Computed properties of Sr3ZrRuO7 (I4mm)

Sr3ZrRuO7 was modelled from Sr3HfRuO7 (I4mm; itself made from Sr3Ru2O7 by substitution) by replacing Hf by Zr.

Method
Structure relaxed by PBE in the program VASP. Also run on that structure: r2SCAN (VASP). Relaxed separately: the machine-learned potential SevenNet-0.

Computing times, on virtual CPUs of a shared server
Method | k-points | One run
PBE (VASP) | 8×8×8 | 3.3 min on 12 CPUs
r2SCAN (VASP) | 8×8×8 | 7.2 min on 16 CPUs
SevenNet-0 | n/a | under 1 s on 1 CPU
One run is the wall time to compute the 12-atom cell from scratch, at fixed geometry with those k-points, plus any analysis of its bands, orbitals and charges, which differs between methods.

A machine-learned potential finds that this structure, once disturbed, distorts and gains at least 23 meV per atom. PBE often misses the gap of magnetic compounds like this one. The spins were started parallel, and another order may lie lower. A review of the runs doubts the spin moment per atom and formation energy from AM05 (Quantum ESPRESSO), as the run may have ended in a false, metastable or unconverged electronic or spin state.

Properties
Formation energy (eV/atom): PBE gives −2.569, SevenNet-0 gives −2.549
Spin moment per atom (μB): PBE gives 0.18, r2SCAN gives 0.18
Volume per atom (Å³): PBE gives 14.40, SevenNet-0 gives 14.64
Bulk modulus (GPa): SevenNet-0 gives 125

It has no band gap in PBE, and the states at the Fermi level are mainly Ru d and O p. In Quantum ESPRESSO, PBE converged to another spin state. AM05 in the program Quantum ESPRESSO disagrees on the spin moment per atom, giving 0.00 μB.

Stability
At 0 K, SevenNet-0 finds it unstable, with imaginary vibration in a supercell of 48 atoms (down to 156i cm⁻¹).

Structure
The crystal is tetragonal (I4mm). Its primitive cell in POSCAR format:
Sr3ZrRuO7
1.0
-4.0747 0 0
0 -4.0747 0
-2.0373 2.0373 10.4109
O Sr Ru Zr
7 3 1 1
Direct
0.9025 0.5975 0.1949
0.4025 0.0975 0.1949
0.0975 0.4025 0.805
0.5975 0.9025 0.805
0.8001 0.1999 0.3999
0.0034 0.9966 0.9932
0.1957 0.8043 0.6086
0.5053 0.4947 0.9893
0.6827 0.3173 0.6346
0.3119 0.6881 0.3762
0.0996 0.9004 0.8009
0.9014 0.0986 0.1973